Relaxed structures: AgCuHgGeSe4

One point defect at a time was put into AgCuHgGeSe4: Cu vacancy; Ge vacancy. The perfect cell has 32 atoms. Its lattice was held, and the atoms relaxed.

AgCuHgGeSe4 (I-4), relaxed in r2SCAN+D3(BJ)-ATM:
{"group": "I-4", "cell": {"a": 5.896, "c": 11.27}, "sites": [["Ag", "2a", 0, 0, 0], ["Cu", "2b", 0, 0, 0.5], ["Ge", "2c", 0, 0.5, 0.25], ["Hg", "2d", 0, 0.5, 0.75], ["Se", "8g", 0.2114, 0.256, 0.3789]]}

A neutral Cu vacancy in AgCuHgGeSe4 (I-4), 32-atom cell, relaxed in r2SCAN:
{"group": "I-4", "cell": {"a": 8.369, "c": 22.671}, "sites": [["Ag", "4e", 0, 0, 0.2522], ["Ag", "4f", 0, 0.5, 0.0071], ["Cu", "2a", 0, 0, 0], ["Cu", "2c", 0, 0.5, 0.25], ["Cu", "2d", 0, 0.5, 0.75], ["Ge", "8g", 0.2441, 0.7521, 0.125], ["Hg", "8g", 0.232, 0.753, 0.3807], ["Se", "8g", 0.0154, 0.7358, 0.1892], ["Se", "8g", 0.017, 0.2359, 0.9392], ["Se", "8g", 0.0241, 0.7319, 0.6882], ["Se", "8g", 0.0369, 0.2219, 0.4417]]}

A neutral Cu vacancy in AgCuHgGeSe4 (I-4), 32-atom cell, relaxed in PBEsol:
{"group": "I-4", "cell": {"a": 8.305, "c": 22.475}, "sites": [["Ag", "4e", 0, 0, 0.2517], ["Ag", "4f", 0, 0.5, 0.0074], ["Cu", "2a", 0, 0, 0], ["Cu", "2c", 0, 0.5, 0.25], ["Cu", "2d", 0, 0.5, 0.75], ["Ge", "8g", 0.2446, 0.7512, 0.1243], ["Hg", "8g", 0.2324, 0.7526, 0.3803], ["Se", "8g", 0.013, 0.7363, 0.1899], ["Se", "8g", 0.0145, 0.2375, 0.9405], ["Se", "8g", 0.0213, 0.7334, 0.6891], ["Se", "8g", 0.0337, 0.2206, 0.4438]]}

A neutral Cu vacancy in AgCuHgGeSe4 (I-4), 32-atom cell, relaxed in r2SCAN+D3(BJ)-ATM:
{"group": "I-4", "cell": {"a": 8.339, "c": 22.54}, "sites": [["Ag", "4e", 0, 0, 0.2519], ["Ag", "4f", 0, 0.5, 0.0075], ["Cu", "2a", 0, 0, 0], ["Cu", "2c", 0, 0.5, 0.25], ["Cu", "2d", 0, 0.5, 0.75], ["Ge", "8g", 0.2443, 0.7523, 0.1248], ["Hg", "8g", 0.2309, 0.7535, 0.381], ["Se", "8g", 0.0148, 0.7356, 0.189], ["Se", "8g", 0.0162, 0.2363, 0.9393], ["Se", "8g", 0.0238, 0.7322, 0.6883], ["Se", "8g", 0.0375, 0.2202, 0.4426]]}

A neutral Ge vacancy in AgCuHgGeSe4 (I-4), 32-atom cell, relaxed in r2SCAN:
{"group": "I-4", "cell": {"a": 8.369, "c": 22.671}, "sites": [["Ag", "8g", 0.2346, 0.7493, 0.632], ["Cu", "8g", 0.2448, 0.7515, 0.3708], ["Ge", "2a", 0, 0, 0], ["Ge", "2b", 0, 0, 0.5], ["Ge", "2c", 0, 0.5, 0.25], ["Hg", "4e", 0, 0, 0.2775], ["Hg", "4f", 0, 0.5, 0.5022], ["Se", "8g", 0.0121, 0.7707, 0.4349], ["Se", "8g", 0.0122, 0.267, 0.1884], ["Se", "8g", 0.0171, 0.773, 0.9338], ["Se", "8g", 0.0264, 0.2894, 0.692]]}

A neutral Ge vacancy in AgCuHgGeSe4 (I-4), 32-atom cell, relaxed in PBEsol:
{"group": "I-4", "cell": {"a": 8.305, "c": 22.475}, "sites": [["Ag", "8g", 0.2344, 0.751, 0.6311], ["Cu", "8g", 0.2449, 0.2484, 0.6297], ["Ge", "2a", 0, 0, 0], ["Ge", "2b", 0, 0, 0.5], ["Ge", "2c", 0, 0.5, 0.25], ["Hg", "4e", 0, 0, 0.2725], ["Hg", "4f", 0, 0.5, 0.5007], ["Se", "8g", 0.0117, 0.2641, 0.1872], ["Se", "8g", 0.0139, 0.7688, 0.4331], ["Se", "8g", 0.015, 0.769, 0.9327], ["Se", "8g", 0.0219, 0.2912, 0.6929]]}

A neutral Ge vacancy in AgCuHgGeSe4 (I-4), 32-atom cell, relaxed in r2SCAN+D3(BJ)-ATM:
{"group": "I-4", "cell": {"a": 8.339, "c": 22.54}, "sites": [["Ag", "8g", 0.2333, 0.7493, 0.6323], ["Cu", "8g", 0.2454, 0.7523, 0.3706], ["Ge", "2a", 0, 0, 0], ["Ge", "2b", 0, 0, 0.5], ["Ge", "2c", 0, 0.5, 0.25], ["Hg", "4e", 0, 0, 0.2766], ["Hg", "4f", 0, 0.5, 0.5019], ["Se", "8g", 0.012, 0.2665, 0.1882], ["Se", "8g", 0.0122, 0.7707, 0.4346], ["Se", "8g", 0.0167, 0.7725, 0.9337], ["Se", "8g", 0.0267, 0.2908, 0.6929]]}
